Pb2NbSnO6 (Fm-3m)

Pb2NbSnO6 was derived from Pb2TiSnO6 (Fm-3m; itself made from PbTiO3 by substitution) by replacing Ti by Nb.

Method
ABINIT relaxed the cell in PBE, with SPMS norm-conserving pseudopotentials, a 40 Ha cutoff and 0.1 eV Gaussian smearing. A copy was also relaxed with the machine-learned potential MACE-MPA-0.

Computing times, on virtual CPUs of a shared server
Method | k-points | One run
PBE (ABINIT) | 7×7×7 | 2.2 min on 12 CPUs
r2SCAN (GPAW) | 7×7×7 | not given
MACE-MPA-0 | n/a | under 1 s on 1 CPU
One run is the wall time to compute the 10-atom cell from scratch, at fixed geometry with those k-points, plus any analysis of its bands, orbitals and charges, which differs between methods.

A machine-learned potential finds that this structure, once disturbed, distorts and gains at least 87 meV per atom. The density of states is a broadened average over interpolated bands, and can be 20% or more from the value at the Fermi level itself.

Properties
Property | Method and value
Formation energy (eV/atom) | PBE gives −1.593, MACE-MPA-0 gives −1.767
Volume per atom (Å³) | PBE gives 14.10, MACE-MPA-0 gives 14.03
Density of states at E_F (states/eV per atom) | PBE gives 0.42

It has no band gap in PBE.

Stability
At 0 K, MACE-MPA-0 finds it unstable, with imaginary vibration at the zone centre (down to 164i cm⁻¹).

Structure
The crystal is cubic, Fm-3m (No. 225), with a = 8.262 Å. Its sites are O 24e (0, 0, 0.244); Nb 4a (0, 0, 0); Sn 4b (0, 0, 1/2); Pb 8c (1/4, 1/4, 1/4).